Relaxed structures: CdZn3

A uniaxial stress strained CdZn3 along [010]. Positive strain is tensile. Indices refer to the conventional cell of the ordered crystal (Pmm2). The atoms and the rest of the lattice relaxed, so that the only stress is the imposed one.

CdZn3 (Pmm2), unstable to distortion according to a learned potential, relaxed in PBE (VASP):
{"group": "Pmm2", "cell": {"a": 2.992, "b": 4.342, "c": 5.313}, "sites": [["Cd", "1c", 0.5, 0, 0.16], ["Zn", "1a", 0, 0, 0.6748], ["Zn", "1b", 0, 0.5, 0.3639], ["Zn", "1d", 0.5, 0.5, 0.8012]]}

CdZn3 (Pmm2), unstable to distortion according to a learned potential, relaxed in PBEsol (SIESTA) (doubtful: it relaxed to a cell whose proportions differ from the given one's by over 8%):
{"group": "Pmm2", "cell": {"a": 2.851, "b": 4.401, "c": 4.874}, "sites": [["Cd", "1c", 0.5, 0, 0.1624], ["Zn", "1a", 0, 0, 0.6667], ["Zn", "1b", 0, 0.5, 0.3549], ["Zn", "1d", 0.5, 0.5, 0.8161]]}

CdZn3 (Pmm2), -1.6% uniaxial strain along [010], relaxed in PBE (VASP):
{"group": "Pmm2", "cell": {"a": 2.984, "b": 4.272, "c": 5.411}, "sites": [["Cd", "1c", 0.5, 0, 0.1586], ["Zn", "1a", 0, 0, 0.6769], ["Zn", "1b", 0, 0.5, 0.3672], ["Zn", "1d", 0.5, 0.5, 0.7973]]}

CdZn3 (Pmm2), -1.6% uniaxial strain along [010], relaxed in PBEsol (SIESTA) (doubtful: it relaxed to a cell whose proportions differ from the given one's by over 8%):
{"group": "Pmm2", "cell": {"a": 2.886, "b": 4.312, "c": 4.933}, "sites": [["Cd", "1c", 0.5, 0, 0.1611], ["Zn", "1a", 0, 0, 0.6665], ["Zn", "1b", 0, 0.5, 0.3576], ["Zn", "1d", 0.5, 0.5, 0.8148]]}

CdZn3 (Pmm2), -0.8% uniaxial strain along [010], relaxed in PBE (VASP):
{"group": "Pmm2", "cell": {"a": 2.987, "b": 4.307, "c": 5.361}, "sites": [["Cd", "1c", 0.5, 0, 0.1593], ["Zn", "1a", 0, 0, 0.6759], ["Zn", "1b", 0, 0.5, 0.3655], ["Zn", "1d", 0.5, 0.5, 0.7993]]}

CdZn3 (Pmm2), -0.8% uniaxial strain along [010], relaxed in PBEsol (SIESTA) (doubtful: it relaxed to a cell whose proportions differ from the given one's by over 8%):
{"group": "Pmm2", "cell": {"a": 2.863, "b": 4.347, "c": 4.919}, "sites": [["Cd", "1c", 0.5, 0, 0.162], ["Zn", "1a", 0, 0, 0.6657], ["Zn", "1b", 0, 0.5, 0.3579], ["Zn", "1d", 0.5, 0.5, 0.8145]]}

CdZn3 (Pmm2), +0.8% uniaxial strain along [010], relaxed in PBE (VASP):
{"group": "Pmm2", "cell": {"a": 2.994, "b": 4.376, "c": 5.277}, "sites": [["Cd", "1c", 0.5, 0, 0.1606], ["Zn", "1a", 0, 0, 0.6741], ["Zn", "1b", 0, 0.5, 0.3627], ["Zn", "1d", 0.5, 0.5, 0.8026]]}

CdZn3 (Pmm2), +0.8% uniaxial strain along [010], relaxed in PBEsol (SIESTA) (doubtful: it relaxed to a cell whose proportions differ from the given one's by over 8%):
{"group": "Pmm2", "cell": {"a": 2.848, "b": 4.417, "c": 4.864}, "sites": [["Cd", "1c", 0.5, 0, 0.1626], ["Zn", "1a", 0, 0, 0.6674], ["Zn", "1b", 0, 0.5, 0.3543], ["Zn", "1d", 0.5, 0.5, 0.8157]]}

CdZn3 (Pmm2), +1.6% uniaxial strain along [010], relaxed in PBE (VASP):
{"group": "Pmm2", "cell": {"a": 2.99, "b": 4.411, "c": 5.25}, "sites": [["Cd", "1c", 0.5, 0, 0.1611], ["Zn", "1a", 0, 0, 0.6735], ["Zn", "1b", 0, 0.5, 0.3617], ["Zn", "1d", 0.5, 0.5, 0.8038]]}

CdZn3 (Pmm2), +1.6% uniaxial strain along [010], relaxed in PBEsol (SIESTA) (doubtful: it relaxed to a cell whose proportions differ from the given one's by over 8%):
{"group": "Pmm2", "cell": {"a": 2.846, "b": 4.452, "c": 4.841}, "sites": [["Cd", "1c", 0.5, 0, 0.1625], ["Zn", "1a", 0, 0, 0.6669], ["Zn", "1b", 0, 0.5, 0.3537], ["Zn", "1d", 0.5, 0.5, 0.8169]]}

CdZn3 (Pmm2), +1.6% uniaxial strain along [010], other dimensions held, relaxed in PBE (VASP):
{"group": "Pmm2", "cell": {"a": 2.992, "b": 4.411, "c": 5.313}, "sites": [["Cd", "1c", 0.5, 0, 0.1607], ["Zn", "1a", 0, 0, 0.6749], ["Zn", "1b", 0, 0.5, 0.3631], ["Zn", "1d", 0.5, 0.5, 0.8012]]}

CdZn3 (Pmm2), +1.6% uniaxial strain along [010], other dimensions held, relaxed in PBEsol (SIESTA) (doubtful: it relaxed to a cell whose proportions differ from the given one's by over 8%):
{"group": "Pmm2", "cell": {"a": 2.854, "b": 4.452, "c": 4.893}, "sites": [["Cd", "1c", 0.5, 0, 0.1622], ["Zn", "1a", 0, 0, 0.6656], ["Zn", "1b", 0, 0.5, 0.3539], ["Zn", "1d", 0.5, 0.5, 0.8184]]}
